Monoclinic Pt2PAsSe6 from first principles

This crystal was derived from Ni2PAsSe6 (Cm; itself made from NiPS3 by substitution) by replacing Ni by Pt.

Method
The geometry is from rev-vdW-DF2 (VASP, 450 eV cutoff) under symmetry constraints.

Computing times, on virtual CPUs of a shared server
Method | k-points | One run
rev-vdW-DF2 (VASP) | 7×7×6 | 2.2 min on 8 CPUs
TPSS (VASP) | 7×7×6 | 8.1 min on 8 CPUs
One run is the wall time to compute the 10-atom cell from scratch, at fixed geometry with those k-points, plus any analysis of its bands, orbitals and charges, which differs between methods.

A machine-learned potential finds that this structure, once disturbed, distorts and gains at least 7 meV per atom. The density of states is a broadened average over interpolated bands, and can be 20% or more from the value at the Fermi level itself. The formation energy's elemental references include orthorhombic P.

Structure
Monoclinic, Cm (No. 8), with a = 6.468 Å, b = 11.237 Å, c = 6.612 Å, β = 109.2°
P 2a (0.049, 0, 0.131)
Pt 4b (0.006, 0.3312, 0.022)
As 2a (0.913, 0, 0.739)
Se 4b (0.258, 0.1669, 0.264), 4b (0.215, 0.2955, 0.767), 2a (0.329, 0, 0.771), 2a (3/4, 0, 0.252)

Properties
Property | rev-vdW-DF2
Formation energy (eV/atom) | −0.115
Volume per atom (Å³) | 22.69
Density of states at E_F (states/eV per atom) | 0.57

It has no band gap in rev-vdW-DF2, and the states at the Fermi level are mainly Pt d and Se p.